Relaxed structures: YLu3Ni4Sb4

In YLu3Ni4Sb4 at 12 GPa, every Lu atom was replaced by Sc, Gd, Dy or Yb. Each began in the structure of YLu3Ni4Sb4, and the atoms and the lattice relaxed at 12 GPa within its symmetry.

YLu3Ni4Sb4 (P-43m), at 12 GPa, relaxed in PBEsol:
{"group": "P-43m", "cell": {"a": 6.014}, "sites": [["Lu", "3d", 0, 0, 0.5], ["Ni", "4e", 0.2484, 0.2484, 0.2484], ["Sb", "1a", 0, 0, 0], ["Sb", "3c", 0, 0.5, 0.5], ["Y", "1b", 0.5, 0.5, 0.5]]}

YSc3Ni4Sb4 (P-43m), at 12 GPa, relaxed in PBEsol:
{"group": "P-43m", "cell": {"a": 5.919}, "sites": [["Ni", "4e", 0.2455, 0.2455, 0.2455], ["Sb", "1a", 0, 0, 0], ["Sb", "3c", 0, 0.5, 0.5], ["Sc", "3d", 0, 0, 0.5], ["Y", "1b", 0.5, 0.5, 0.5]]}

YSc3Ni4Sb4 (P-43m), at 12 GPa, relaxed in r2SCAN:
{"group": "P-43m", "cell": {"a": 5.963}, "sites": [["Ni", "4e", 0.2452, 0.2452, 0.2452], ["Sb", "1a", 0, 0, 0], ["Sb", "3c", 0, 0.5, 0.5], ["Sc", "3d", 0, 0, 0.5], ["Y", "1b", 0.5, 0.5, 0.5]]}

Gd3YNi4Sb4 (P-43m), at 12 GPa, spin-polarized, relaxed in PBEsol:
{"group": "P-43m", "cell": {"a": 6.098}, "sites": [["Gd", "3d", 0, 0, 0.5], ["Ni", "4e", 0.25, 0.25, 0.25], ["Sb", "1a", 0, 0, 0], ["Sb", "3c", 0, 0.5, 0.5], ["Y", "1b", 0.5, 0.5, 0.5]]}

Gd3YNi4Sb4 (P-43m), at 12 GPa, spin-polarized, relaxed in r2SCAN:
{"group": "P-43m", "cell": {"a": 6.154}, "sites": [["Gd", "3d", 0, 0, 0.5], ["Ni", "4e", 0.2502, 0.2502, 0.2502], ["Sb", "1a", 0, 0, 0], ["Sb", "3c", 0, 0.5, 0.5], ["Y", "1b", 0.5, 0.5, 0.5]]}

YDy3Ni4Sb4 (P-43m), at 12 GPa, spin-polarized, relaxed in PBEsol:
{"group": "P-43m", "cell": {"a": 6.065}, "sites": [["Dy", "3d", 0, 0, 0.5], ["Ni", "4e", 0.2497, 0.2497, 0.2497], ["Sb", "1a", 0, 0, 0], ["Sb", "3c", 0, 0.5, 0.5], ["Y", "1b", 0.5, 0.5, 0.5]]}

YDy3Ni4Sb4 (P-43m), at 12 GPa, spin-polarized, relaxed in r2SCAN:
{"group": "P-43m", "cell": {"a": 6.119}, "sites": [["Dy", "3d", 0, 0, 0.5], ["Ni", "4e", 0.2505, 0.2505, 0.2505], ["Sb", "1a", 0, 0, 0], ["Sb", "3c", 0, 0.5, 0.5], ["Y", "1b", 0.5, 0.5, 0.5]]}

Yb3YNi4Sb4 (P-43m), at 12 GPa, spin-polarized, relaxed in PBEsol:
{"group": "P-43m", "cell": {"a": 6.053}, "sites": [["Ni", "4e", 0.2505, 0.2505, 0.2505], ["Sb", "1a", 0, 0, 0], ["Sb", "3c", 0, 0.5, 0.5], ["Y", "1b", 0.5, 0.5, 0.5], ["Yb", "3d", 0, 0, 0.5]]}

Yb3YNi4Sb4 (P-43m), at 12 GPa, spin-polarized, relaxed in r2SCAN:
{"group": "P-43m", "cell": {"a": 6.101}, "sites": [["Ni", "4e", 0.2498, 0.2498, 0.2498], ["Sb", "1a", 0, 0, 0], ["Sb", "3c", 0, 0.5, 0.5], ["Y", "1b", 0.5, 0.5, 0.5], ["Yb", "3d", 0, 0, 0.5]]}
